Computed properties of Ti4CoIr3Ge4 (Pm)

Ti4CoIr3Ge4 was derived from TiIrGe (Pnma) by replacing 25% of the Ir by Co in an ordered pattern.

How was it computed?
Structure relaxed by r2SCAN in our DFT code. Relaxed separately: the hybrid HSE06 (our DFT code) and the machine-learned potential PET-OMat-S.

Computing times, on virtual CPUs of a shared AMD EPYC server
Method | k-points | One run
r2SCAN (our DFT code) | 5×8×4 | 2.8 min on 1 CPU
MS0 (VASP) | 5×8×4 | not given
r2SCAN (our DFT code, second run) | 5×8×4 | 3.8 min on 4 CPUs
HSE06 (our DFT code) | 5×8×4 | 3.6 min on 6 CPUs
PET-OMat-S | n/a | under 1 s on 1 CPU
One run is the wall time to compute the 12-atom cell from scratch, at fixed geometry with those k-points, plus any analysis of its bands, orbitals and charges, which differs between methods.

The properties listed below are for a state with no moment on Co. HSE06 tends to make a metal's bands too wide and its moments too large, so a GGA is often nearer to measurement. The density of states is a broadened average over interpolated bands, and can be 20% or more from the value at the Fermi level itself.

What does the calculation predict?
Property | r2SCAN | HSE06 | PET-OMat-S
Formation energy (eV/atom) | −0.722 | −0.759 | −0.691
Volume per atom (Å³) | 14.83 | 14.70 | 15.12
Bulk modulus (GPa) | n/a | n/a | 179
Density of states within 0.4 eV of E_F (states/eV per atom) | 0.67 | 0.35 | n/a

It has no band gap in r2SCAN. It has none in HSE06 either.

What is known of its stability?
At 0 K, PET-OMat-S finds no imaginary vibration in a supercell of 48 atoms. Its r2SCAN energy of mixing from TiIrGe and TiCoGe in the Pnma structure is +5 meV/atom.

Where are the atoms?
The crystal is monoclinic (Pm). Its primitive cell in POSCAR format:
Ti4CoIr3Ge4
1.0
6.2725 0 -0.0092
0 3.8945 0
-0.0109 0 7.2868
Ti Ge Co Ir
4 4 1 3
Direct
0.534 0.25 0.6919
0.4727 0.75 0.3075
0.9793 0.75 0.1892
0.0215 0.25 0.8138
0.7565 0.25 0.3647
0.2374 0.75 0.6225
0.7433 0.75 0.8942
0.265 0.25 0.1183
0.644 0.25 0.0585
0.3556 0.75 0.939
0.8404 0.75 0.5632
0.1504 0.25 0.4372